Crystal record: CsLi2AuS2 (C2/m)

CsLi2AuS2 was built from CsCu3S2 (P-3m1) by replacing Cu by Li, then replacing 33.3% of the Li by Au in an ordered pattern.

Method
GPAW relaxed the cell in PBE, with GPAW's PBE PAW data sets, plane waves to 550 eV, Gaussian smearing of 0.02 eV. That geometry also served for the hybrid HSE06 (VASP) and mBJ (VASP). A copy was also relaxed with the machine-learned potential PET-OMat-S.

Computing times, on virtual CPUs of a shared server
Method | k-points | One run
PBE (GPAW) | 5×5×4 | 66 s on 2 CPUs
mBJ (VASP) | 5×5×4 | not given
HSE06 (VASP) | 3×3×2 | not given
PET-OMat-S | n/a | under 1 s on 1 CPU
One run is the wall time to compute the 6-atom cell from scratch, at fixed geometry with those k-points, plus any analysis of its bands, orbitals and charges, which differs between methods.

The HSE06 k-mesh misses a band edge, which was reached by a step of 0.19 eV along the PBE bands. The formation energy's elemental references include the S8 molecule.

Structure
The crystal is monoclinic (C2/m). Its primitive cell in fractional coordinates:
a, b, c = 5.688, 5.896, 6.879 Å; α, β, γ = 90°, 90.06°, 121.22°
S 0.6504 0.3252 0.2339
S 0.3496 0.6748 0.7661
Au 0 0.5 0
Li 0.5 0.5 0
Li 0.5 0 0
Cs 0 0 0.5

Cs has 6 S at 3.66 to 3.86 Å.

Properties
Property | Method and value
Band gap (eV) | PBE gives 2.59, HSE06 gives 3.54, mBJ gives 3.79
Formation energy (eV/atom) | PBE gives −0.939, PET-OMat-S gives −0.951
Volume per atom (Å³) | PBE gives 32.88, PET-OMat-S gives 32.57
Bulk modulus (GPa) | PET-OMat-S gives 10
Harmonic-mean hole mass (m_e) | PBE gives 1.63, mBJ gives 2.40

In PBE the gap is indirect; the valence edge is mainly S p and Au d.

Stability
At 0 K, PET-OMat-S finds no imaginary vibration in a supercell of 48 atoms.